Relaxed structures: GeSiO4

In GeSiO4, every Ge atom was replaced by Ti, Zr, Sn or Hf. Each began in the structure of GeSiO4, and the atoms and the lattice relaxed within its symmetry.

HfSiO4 (Cmmm), relaxed in PBE (CP2K):
{"group": "Cmmm", "cell": {"a": 6.347, "b": 6.544, "c": 2.963}, "sites": [["Hf", "2c", 0, 0.5, 0.5], ["O", "4g", 0.2198, 0.5, 0], ["O", "4j", 0, 0.1791, 0.5], ["Si", "2a", 0, 0, 0]]}
